Crystal record: Sn2Ge2SeS (P4mm)

This crystal was built from Zr2Ge2SeS (P4mm; itself made from ZrSiS by substitution) by replacing Zr by Sn.

Method
VASP relaxed the cell in LDA, with PBE PAW potentials (S, Ge_d, Se, Sn_d), a 500 eV cutoff, Gaussian smearing of 0.1 eV. A copy was also relaxed with the machine-learned potential PET-OMAD-S.

Computing times, on virtual CPUs of a shared server
Method | k-points | One run
LDA (VASP) | 12×12×5 | 3.2 min on 1 CPU
PET-OMAD-S | n/a | under 1 s on 1 CPU
One run is the wall time to compute the 6-atom cell from scratch, at fixed geometry with those k-points, plus any analysis of its bands, orbitals and charges, which differs between methods.

A machine-learned potential finds that this structure, once disturbed, distorts and gains at least 125 meV per atom. The density of states is a broadened average over interpolated bands, and can be 20% or more from the value at the Fermi level itself. In a related crystal, the density of states at E_F still moved on a denser k-mesh. The formation energy's elemental references include the S8 molecule.

Properties
Property | LDA | PET-OMAD-S
Formation energy (eV/atom) | −0.080 | −0.054
Volume per atom (Å³) | 21.33 | 21.94
Density of states at E_F (states/eV per atom) | 0.31 | n/a

It has no band gap in LDA.

Stability
At 0 K, PET-OMAD-S finds it unstable, with imaginary vibration at the zone centre (down to 83i cm⁻¹).

Structure
The crystal is tetragonal (P4mm). Its primitive cell in fractional coordinates:
a, b, c = 3.658, 3.658, 9.569 Å; α, β, γ = 90°, 90°, 90°
S 0 0 0.6299
Ge 0 0.5 0.9986
Ge 0.5 0 0.9986
Se 0.5 0.5 0.3859
Sn 0 0 0.2662
Sn 0.5 0.5 0.7208